Trigonal LaAlMnO5 from first principles

The starting structure is that of LaBGeO5 (P31), with Ge replaced by Mn, and B replaced by Al.

Method
VASP relaxed the atoms and the lattice in PBE+U, with PBE PAW potentials (O, Al, Mn_pv, La), a 520 eV cutoff, Gaussian smearing of 0.05 eV, U = 3.9 eV on Mn d and 4×4×3 k-points along the computed cell's own vectors. r2SCAN was run once at that geometry, with no U, from the same starting spins. The spins are collinear and spin–orbit coupling is left out, so no moment has an orbital part. An atom's moment is the part within a sphere round it, so the atoms' moments needn't add up to the cell's. In a test, such moments on V to Ni lay typically 0.2 to 0.4 μB from measured ordered moments. In a test, a search of spin orders like the one below ended with antiparallel spins for three in four known antiferromagnets, and with parallel ones for seven in eight ferromagnets.

Computing times, on virtual CPUs of a shared server
Method | k-points | Work | Runs | Total CPU time
PBE+U (VASP) | 4×4×3 | 1 cell of 24 atoms, relaxed | 3 | 2 h
r2SCAN (VASP) | 4×4×3 | 1 cell of 24 atoms, fixed geometry | 1 | 61 min
A total includes any relaxation, mostly from another method's geometry, and further runs for band edges, spin states, other properties or references, whose cells and meshes can differ.

The PBE+U formation energy is against the pure elements, each relaxed by the same method but with no U on Mn. It includes the fitted corrections of Wang et al. (2021) that the Materials Project uses: −0.687 eV for each O and −1.668 eV for each Mn. In a test on known compounds, such values lay typically 0.05 eV per atom from measured enthalpies, and over 0.18 in one case of ten. It doesn't show whether the crystal is stable against other compounds.

Structure
The crystal is trigonal, P31 (No. 144), with a = 7.266 Å, c = 7.325 Å. These and the sites are of the conventional cell, and the computed one has 24 atoms.

Element | Site | Position | Spin moment in PBE+U (μB) | Spin moment in r2SCAN (μB)
O | 3a | 0.1396, 0.5359, 0.6492 | −0.07 | −0.01
O | 3a | 0.0970, 0.0939, 0.7452 | 0.00 | 0.00
O | 3a | 0.3820, 0.2088, 0.0386 | −0.01 | 0.02
O | 3a | 0.2140, 0.3603, 0.3315 | −0.01 | 0.02
O | 3a | 0.8787, 0.3783, 0.0253 | −0.07 | 0.00
Al | 3a | 0.1240, 0.0172, 0.9646 | 0.01 | 0.01
Mn | 3a | 0.4470, 0.4491, 0.1747 | 3.03 | 2.79
La | 3a | 0.0065, 0.5794, 0.3317 | 0.02 | 0.02

Results
Property | Method and value
Net spin moment of the 24-atom cell | PBE+U gives 9.00 μB, r2SCAN gives 9.00 μB
Formation energy | PBE+U gives −2.876 eV/atom
Volume | PBE+U gives 13.95 Å³ per atom

In PBE+U the state given has parallel spins, and a gap at the computed k-points. Its spins started with sizes of 5 μB on Mn. The crystal was first relaxed from a start with parallel spins, and one other pattern of signs was then tried at that geometry. The first state is the one given. The other had antiparallel spins that don't cancel, with a net moment of 3.00 μB for this cell, and lay 6 meV per atom of Mn above it. So small a difference leaves the true order open. The relaxation kept the symmetry of the atoms and their starting spins. Any distortions of under 0.02 Å were then averaged out.